ZrHf2S2Se4 (C2)

ZrHf2S2Se4 was modelled from SnPt2S2Se4 (C2; itself made from PtSe2 by substitution) by replacing Pt by Hf, then replacing Sn by Zr.

r2SCAN+rVV10: meta-GGA DFT (our DFT code), gave the structure
HSE06: hybrid DFT (our DFT code), at the r2SCAN+rVV10 geometry
rVV10: plane-wave DFT (our DFT code), relaxed for itself

Computing times, on virtual CPUs of a shared AMD EPYC server
Method | k-points | One run
r2SCAN+rVV10 (our DFT code) | 6×6×6 | 98 s on 2 CPUs
rVV10 (our DFT code) | 6×6×6 | 1.8 min on 1 CPU
r2SCAN (VASP) | 6×6×6 | not given
HSE06 (our DFT code) | 6×6×6 | 1.7 min on 8 CPUs
Hartree-Fock (VASP) | 4×4×3 | not given
One run is the wall time to compute the 9-atom cell from scratch, at fixed geometry with those k-points, plus any analysis of its bands, orbitals and charges, which differs between methods.

The formation energy's elemental references include the S8 molecule.

The crystal is monoclinic, C2 (No. 5), with a = 6.447 Å, b = 11.170 Å, c = 6.134 Å, β = 90.6°. Its sites are S 4c (0.173, 0.1683, 0.229); Se 4c (0.165, 0.4991, 0.257), 4c (0.169, 0.8331, 0.258); Zr 2a (0, 0.0028, 0); Hf 2a (0, 0.3297, 0), 2a (0, 0.6665, 0).

At 0 K, r2SCAN+rVV10 finds no imaginary vibration at the zone centre.

Band gap (eV): r2SCAN+rVV10 gives 0.87, HSE06 gives 1.29, rVV10 gives 0.49
Formation energy (eV/atom): r2SCAN+rVV10 gives −1.662, rVV10 gives −1.425
Volume per atom (Å³): r2SCAN+rVV10 gives 24.54, rVV10 gives 24.99
Harmonic-mean hole mass (m_e): r2SCAN+rVV10 gives 0.61, HSE06 gives 0.59
Highest TO phonon at Γ (cm⁻¹): r2SCAN+rVV10 gives 305, rVV10 gives 290

In r2SCAN+rVV10 the gap is indirect; the valence edge is mainly Se p and S p; the conduction edge is mainly Hf d and Zr d. Hartree-Fock typically makes a semiconductor's gap 5.9 eV too wide. Hartree-Fock in the program VASP disagrees on the band gap, giving 6.99 eV. BEEF-vdW in the program VASP disagrees on the harmonic-mean hole mass, giving 0.33 m_e.